Relaxed structures: Li2PtZn

In Li2PtZn, every Li atom was replaced by Na, Mg, Ag or Cd. Each began in the structure of Li2PtZn, and the atoms and the lattice relaxed within its symmetry.

Mg2PtZn (P4/mmm), held on the lattice of Li2PtZn, relaxed in PBEsol (VASP):
{"group": "P4/mmm", "cell": {"a": 3.201, "c": 5.215}, "sites": [["Mg", "2g", 0, 0, 0.2466], ["Pt", "1c", 0.5, 0.5, 0], ["Zn", "1d", 0.5, 0.5, 0.5]]}
